Crystal record: Sn2TiPbO6 (P4mm)

The starting structure is that of PbTiO3 (Pm-3m), with half of the Ti replaced by Sn and half of the Pb replaced by Sn in one ordered arrangement.

r2SCAN: meta-GGA DFT (VASP), gave the structure
G0W0@r2SCAN: many-body GW (VASP), at the r2SCAN geometry
PBEsol: plane-wave DFT (VASP), relaxed for itself

Computing times, on virtual CPUs of a shared Intel Xeon server
Method | k-points | One run
r2SCAN (VASP) | 8×8×4 | not given
r2SCAN (GPAW) | 8×8×4 | 4.9 min on 8 CPUs
PBEsol (VASP) | 8×8×4 | not given
mBJ (VASP) | 8×8×4 | not given
TASK (VASP) | 8×8×4 | not given
HSE06 (VASP) | 8×8×4 | not given
RS-DDH (VASP) | 5×5×2 | not given
G0W0@r2SCAN (VASP) | 5×5×2 | not given
G0W0+BSE (VASP) | 9×9×4 | not given
One run is the wall time to compute the 10-atom cell from scratch, at fixed geometry with those k-points, plus any analysis of its bands, orbitals and charges, which differs between methods. HSE06 (VASP) takes its exact exchange from every second k-point along each axis. One run of RS-DDH (VASP) leaves out the run for its permittivity. The time of a method with +BSE in its name includes its semilocal bands and screening, but not the run whose gap it borrows.

A machine-learned potential finds that this structure, once disturbed, distorts and gains at least 9 meV per atom. The G0W0@r2SCAN k-mesh misses a band edge, which was reached by a step of 0.26 eV along the r2SCAN bands. Spin-orbit coupling is left out of the properties listed below, though the crystal holds Pb.

The crystal is tetragonal (P4mm). Its primitive cell in fractional coordinates:
a, b, c = 3.873, 3.873, 9.091 Å; α, β, γ = 90°, 90°, 90°
O 0 0.5 0.2764
O 0.5 0 0.2764
O 0.5 0.5 0.0389
O 0 0.5 0.7874
O 0.5 0 0.7874
O 0.5 0.5 0.4982
Ti 0.5 0.5 0.2316
Sn 0.5 0.5 0.7119
Sn 0 0 0.4316
Pb 0 0 0.9604

Method | Band gap (eV) | Formation energy (eV/atom) | Volume per atom (Å³) | Harmonic-mean electron mass (m_e)
r2SCAN | 0.96 | −2.031 | 13.64 | 0.407
G0W0@r2SCAN | 1.86 | n/a | n/a | n/a
PBEsol | 0.57 | −1.923 | 13.51 | n/a

In r2SCAN the gap is indirect; the valence edge is mainly O p and Sn s. mBJ in the program VASP disagrees on the harmonic-mean electron mass, giving 0.638 m_e. The machine-learned potential MACE-MPA-0 disagrees on the volume per atom, giving 14.73 Å³. QSGW in the program VASP has no result, as its cycles of GW didn't settle. Excitons were added by the Bethe-Salpeter equation (G0W0+BSE, in VASP), on r2SCAN bands moved rigidly to the gap of G0W0@r2SCAN. In tests, such excitons' binding energies lay 10 to 90% above those of published calculations. The ions are held still. In a polar crystal their screening weakens the real binding, at times severalfold if it is well under 1 eV. The equation's k-mesh and limited bands can put its refractive index 5% off, or 10% near the absorption edge. Too narrow a borrowed gap puts the excitons too low by as much, and an index too high. In G0W0+BSE, the lowest direct exciton's binding energy is 0.33 eV, the lowest bright exciton's energy is 2.92 eV and the mean refractive index at 589 nm is 2.56. The binding energy counts from the smallest direct gap, and that exciton is bright.

At 0 K, the machine-learned potential MACE-MPA-0 finds it unstable, with imaginary vibration at the zone centre (down to 63i cm⁻¹).